Relaxed structures: AuInSSe

In AuInSSe, every In atom was replaced by Al or Sc. Each began in the structure of AuInSSe, and the atoms and the lattice relaxed within its symmetry.

AuAlSSe (R3m), unstable to distortion according to a learned potential, relaxed in PBE (VASP):
{"group": "R3m", "cell": {"a": 3.673, "c": 19.411}, "sites": [["Al", "3a", 0, 0, 0.996], ["Au", "3a", 0, 0, 0.5016], ["S", "3a", 0, 0, 0.2628], ["Se", "3a", 0, 0, 0.7395]]}
